Relaxed structures: Hf4MoPd3

Films of Hf4MoPd3 with (110) faces were cut to different thicknesses. Each has the bulk's composition, and bare surfaces. The in-plane lattice was held at the bulk's, and all atoms relaxed.

Hf4MoPd3 (P4/mmm), relaxed in PBEsol:
{"group": "P4/mmm", "cell": {"a": 3.263, "c": 13.303}, "sites": [["Hf", "2g", 0, 0, 0.1192], ["Hf", "2g", 0, 0, 0.3748], ["Mo", "1c", 0.5, 0.5, 0], ["Pd", "1d", 0.5, 0.5, 0.5], ["Pd", "2h", 0.5, 0.5, 0.2487]]}

The (110) surface of Hf4MoPd3 (P4/mmm), 4.6 Å film, relaxed in r2SCAN:
16
Lattice="13.2994 0 0 0 4.6694 0 0 0 15.3077" pbc="T T F"
Hf 1.555 2.335 6.531
Hf 4.963 2.335 6.481
Hf 8.336 2.335 6.481
Hf 11.745 2.335 6.531
Mo 0 0 6.595
Pd 3.402 0 6.716
Pd 9.897 0 6.716
Pd 6.65 0 6.764
Pd 6.65 2.335 8.544
Pd 3.402 2.335 8.592
Pd 9.897 2.335 8.592
Mo 0 2.335 8.713
Hf 1.555 0 8.776
Hf 4.963 0 8.827
Hf 8.336 0 8.827
Hf 11.745 0 8.776

The (110) surface of Hf4MoPd3 (P4/mmm), 4.6 Å film, relaxed in PBEsol:
16
Lattice="13.3035 0 0 0 4.615 0 0 0 15.3077" pbc="T T F"
Hf 1.552 2.307 6.519
Hf 4.96 2.307 6.476
Hf 8.344 2.307 6.476
Hf 11.752 2.307 6.519
Mo 0 0 6.628
Pd 3.392 0 6.732
Pd 9.911 0 6.732
Pd 6.652 0 6.782
Pd 6.652 2.307 8.525
Pd 3.392 2.307 8.575
Pd 9.911 2.307 8.575
Mo 0 2.307 8.679
Hf 1.552 0 8.789
Hf 4.96 0 8.832
Hf 8.344 0 8.832
Hf 11.752 0 8.789

The (110) surface of Hf4MoPd3 (P4/mmm), 6.9 Å film, relaxed in r2SCAN:
24
Lattice="13.2994 0 0 0 4.6694 0 0 0 17.6154" pbc="T T F"
Mo 0 0 6.514
Hf 1.572 2.335 6.492
Hf 4.959 2.335 6.494
Hf 8.341 2.335 6.494
Hf 11.727 2.335 6.492
Pd 3.349 0 6.649
Pd 9.951 0 6.649
Pd 6.65 0 6.749
Hf 1.568 0 8.808
Hf 4.93 0 8.808
Hf 8.369 0 8.808
Hf 11.731 0 8.808
Mo 0 2.335 8.808
Pd 3.349 2.335 8.808
Pd 6.65 2.335 8.808
Pd 9.951 2.335 8.808
Pd 6.65 0 10.866
Pd 3.349 0 10.966
Pd 9.951 0 10.966
Mo 0 0 11.101
Hf 1.572 2.335 11.124
Hf 4.959 2.335 11.121
Hf 8.341 2.335 11.121
Hf 11.727 2.335 11.124

The (110) surface of Hf4MoPd3 (P4/mmm), 6.9 Å film, relaxed in PBEsol:
24
Lattice="13.3035 0 0 0 4.615 0 0 0 17.6154" pbc="T T F"
Hf 1.57 2.307 6.495
Hf 4.956 2.307 6.516
Hf 8.348 2.307 6.516
Hf 11.734 2.307 6.495
Mo 0 0 6.558
Pd 3.331 0 6.667
Pd 9.972 0 6.667
Pd 6.652 0 6.77
Hf 1.565 0 8.808
Hf 4.929 0 8.808
Hf 8.375 0 8.808
Hf 11.738 0 8.808
Mo 0 2.307 8.808
Pd 3.329 2.307 8.808
Pd 6.652 2.307 8.808
Pd 9.975 2.307 8.808
Pd 6.652 0 10.845
Pd 3.331 0 10.949
Pd 9.972 0 10.949
Mo 0 0 11.058
Hf 1.57 2.307 11.12
Hf 4.956 2.307 11.099
Hf 8.348 2.307 11.099
Hf 11.734 2.307 11.12

The (110) surface of Hf4MoPd3 (P4/mmm), 9.2 Å film, relaxed in r2SCAN:
32
Lattice="13.2994 0 0 0 4.6694 0 0 0 19.9231" pbc="T T F"
Hf 4.96 2.335 6.378
Hf 8.34 2.335 6.378
Mo 0 0 6.533
Hf 1.562 2.335 6.51
Hf 11.737 2.335 6.51
Pd 6.65 0 6.61
Pd 3.397 0 6.663
Pd 9.903 0 6.663
Pd 6.65 2.335 8.413
Pd 3.411 2.335 8.742
Pd 9.888 2.335 8.742
Hf 1.6 0 8.79
Hf 5.015 0 8.793
Hf 8.284 0 8.793
Hf 11.699 0 8.79
Mo 0 2.335 8.784
Mo 0 0 11.139
Hf 1.6 2.335 11.133
Hf 5.015 2.335 11.13
Hf 8.284 2.335 11.13
Hf 11.699 2.335 11.133
Pd 3.411 0 11.181
Pd 9.888 0 11.181
Pd 6.65 0 11.51
Pd 3.397 2.335 13.26
Pd 6.65 2.335 13.313
Pd 9.903 2.335 13.26
Hf 1.562 0 13.413
Hf 11.737 0 13.413
Mo 0 2.335 13.39
Hf 4.96 0 13.545
Hf 8.34 0 13.545

The (110) surface of Hf4MoPd3 (P4/mmm), 9.2 Å film, relaxed in PBEsol:
32
Lattice="13.3035 0 0 0 4.615 0 0 0 19.9231" pbc="T T F"
Hf 4.955 2.307 6.414
Hf 8.348 2.307 6.414
Hf 1.56 2.307 6.524
Hf 11.744 2.307 6.524
Mo 0 0 6.582
Pd 6.652 0 6.645
Pd 3.386 0 6.691
Pd 9.918 0 6.691
Pd 6.652 2.307 8.444
Pd 3.389 2.307 8.741
Pd 9.914 2.307 8.741
Hf 1.6 0 8.804
Hf 5.013 0 8.813
Hf 8.29 0 8.813
Hf 11.703 0 8.804
Mo 0 2.307 8.792
Mo 0 0 11.131
Hf 1.6 2.307 11.119
Hf 5.013 2.307 11.11
Hf 8.29 2.307 11.11
Hf 11.703 2.307 11.119
Pd 3.389 0 11.182
Pd 9.914 0 11.182
Pd 6.652 0 11.479
Pd 3.386 2.307 13.232
Pd 9.918 2.307 13.232
Mo 0 2.307 13.341
Pd 6.652 2.307 13.278
Hf 1.56 0 13.399
Hf 11.744 0 13.399
Hf 4.955 0 13.509
Hf 8.348 0 13.509

The (110) surface of Hf4MoPd3 (P4/mmm), 11.5 Å film, relaxed in r2SCAN:
40
Lattice="13.2994 0 0 0 4.6694 0 0 0 22.2308" pbc="T T F"
Mo 0 0 6.509
Hf 1.561 2.335 6.468
Hf 4.963 2.335 6.45
Hf 8.336 2.335 6.45
Hf 11.739 2.335 6.468
Pd 3.377 0 6.642
Pd 9.922 0 6.642
Pd 6.65 0 6.671
Pd 6.65 2.335 8.548
Pd 3.349 2.335 8.746
Pd 9.951 2.335 8.746
Hf 1.577 0 8.768
Hf 4.969 0 8.808
Hf 8.33 0 8.808
Hf 11.722 0 8.768
Mo 0 2.335 8.758
Mo 0 0 11.115
Pd 3.319 0 11.115
Pd 6.65 0 11.115
Pd 9.981 0 11.115
Hf 1.594 2.335 11.115
Hf 4.993 2.335 11.115
Hf 8.307 2.335 11.115
Hf 11.705 2.335 11.115
Hf 4.969 0 13.423
Hf 8.33 0 13.423
Hf 1.577 0 13.462
Hf 11.722 0 13.462
Mo 0 2.335 13.473
Pd 3.349 2.335 13.484
Pd 9.951 2.335 13.484
Pd 6.65 2.335 13.682
Pd 3.377 0 15.588
Pd 6.65 0 15.559
Pd 9.922 0 15.588
Mo 0 0 15.722
Hf 1.561 2.335 15.763
Hf 4.963 2.335 15.781
Hf 8.336 2.335 15.781
Hf 11.739 2.335 15.763

The (110) surface of Hf4MoPd3 (P4/mmm), 11.5 Å film, relaxed in PBEsol:
40
Lattice="13.3035 0 0 0 4.615 0 0 0 22.2308" pbc="T T F"
Hf 1.564 2.307 6.489
Hf 4.966 2.307 6.528
Hf 8.338 2.307 6.528
Hf 11.739 2.307 6.489
Mo 0 0 6.562
Pd 3.368 0 6.683
Pd 6.652 0 6.737
Pd 9.935 0 6.683
Pd 6.652 2.307 8.637
Pd 3.304 2.307 8.742
Pd 9.999 2.307 8.742
Hf 1.576 0 8.788
Hf 11.728 0 8.788
Mo 0 2.307 8.771
Hf 4.962 0 8.864
Hf 8.342 0 8.864
Mo 0 0 11.115
Pd 3.273 0 11.115
Pd 6.652 0 11.115
Pd 10.03 0 11.115
Hf 1.59 2.307 11.115
Hf 4.98 2.307 11.115
Hf 8.324 2.307 11.115
Hf 11.714 2.307 11.115
Hf 1.576 0 13.443
Hf 4.962 0 13.367
Hf 8.342 0 13.367
Hf 11.728 0 13.443
Mo 0 2.307 13.46
Pd 3.304 2.307 13.489
Pd 9.999 2.307 13.489
Pd 6.652 2.307 13.594
Pd 3.368 0 15.548
Pd 6.652 0 15.494
Pd 9.935 0 15.548
Mo 0 0 15.669
Hf 1.564 2.307 15.742
Hf 4.966 2.307 15.703
Hf 8.338 2.307 15.703
Hf 11.739 2.307 15.742
